Crystal record: Fe2Ti2O7 (C2/m)

The starting structure is that of Sc2Ti2O7 (C2/m), with Sc replaced by Fe.

VASP relaxed the atoms and the lattice in PBE+U, with PBE PAW potentials (O, Ti_pv, Fe_pv), a 520 eV cutoff, Gaussian smearing of 0.05 eV, U = 5.3 eV on Fe d and 5×5×2 k-points along the computed cell's own vectors. r2SCAN was run once at that geometry, with no U, from the same starting spins. The spins are collinear and spin–orbit coupling is left out, so no moment has an orbital part. An atom's moment is the part within a sphere round it, so the atoms' moments needn't add up to the cell's. In a test, such moments on V to Ni lay typically 0.2 to 0.4 μB from measured ordered moments. In a test, a search of spin orders like the one below ended with antiparallel spins for three in four known antiferromagnets, and with parallel ones for seven in eight ferromagnets.

Computing times, on virtual CPUs of a shared Intel Xeon server
Method | k-points | Work | Runs | Total CPU time
PBE+U (VASP) | 5×5×2 | 1 cell of 22 atoms, relaxed | 8 | 2 h
r2SCAN (VASP) | 5×5×2 | 1 cell of 22 atoms, fixed geometry | 1 | 38 min
A total includes any relaxation, mostly from another method's geometry, and further runs for band edges, spin states, other properties or references, whose cells and meshes can differ.

The PBE+U formation energy is against the pure elements, each relaxed by the same method but with no U on Fe. It includes the fitted corrections of Wang et al. (2021) that the Materials Project uses: −0.687 eV for each O and −2.256 eV for each Fe. In a test on known compounds, such values lay typically 0.05 eV per atom from measured enthalpies, and over 0.18 in one case of ten. It doesn't show whether the crystal is stable against other compounds.

Property | Method and value
Net spin moment of the 22-atom cell | PBE+U gives 0.00 μB, r2SCAN gives 0.00 μB
Formation energy | PBE+U gives −2.639 eV/atom
Volume | PBE+U gives 12.64 Å³ per atom

In PBE+U the state given has antiparallel spins that cancel, and a gap at the computed k-points. Its spins started with sizes of 5 μB on Fe. The cell was doubled to hold this order. The crystal was first relaxed from a start with parallel spins, and two other patterns of signs were then tried at that geometry. The lower lay 50 meV per atom of Fe below the first state, so it was relaxed in its turn and is the one given. The first had parallel spins, with a net moment of 20.00 μB for this cell. An order that wasn't tried may lie lower. The relaxation kept the symmetry of the atoms and their starting spins. Any distortions of under 0.02 Å were then averaged out.

The crystal is monoclinic (C2/m). Its 22-atom cell in fractional coordinates:
a, b, c = 5.366, 5.366, 10.356 Å; α, β, γ = 96.3°, 96.3°, 108.38°
O 0.4035 0.0476 0.0974
O 0.0476 0.4035 0.0974
O 0.4336 0.4336 0.3691
O 0 0 0.25
O 0.5664 0.5664 0.1309
O 0.9524 0.5965 0.4026
O 0.5965 0.9524 0.4026
O 0.4035 0.0476 0.5974
O 0.0476 0.4035 0.5974
O 0.4336 0.4336 0.8691
O 0 0 0.75
O 0.5664 0.5664 0.6309
O 0.9524 0.5965 0.9026
O 0.5965 0.9524 0.9026
Ti 0.2544 0.2544 0.1957
Ti 0.7456 0.7456 0.3043
Ti 0.2544 0.2544 0.6957
Ti 0.7456 0.7456 0.8043
Fe 0.3146 0.6854 0
Fe 0.6854 0.3146 0
Fe 0.3146 0.6854 0.5
Fe 0.6854 0.3146 0.5

Spin moments in μB, in the same order of atoms:
PBE+U: 0.01 −0.01 0.00 0.00 0.00 −0.01 0.01 −0.01 0.01 0.00 0.00 0.00 0.01 −0.01 0.00 0.00 0.00 0.00 4.29 −4.29 −4.29 4.29
r2SCAN: 0.03 −0.03 0.00 0.00 0.00 −0.03 0.03 −0.03 0.03 0.00 0.00 0.00 0.03 −0.03 0.00 0.00 0.00 0.00 4.11 −4.11 −4.11 4.11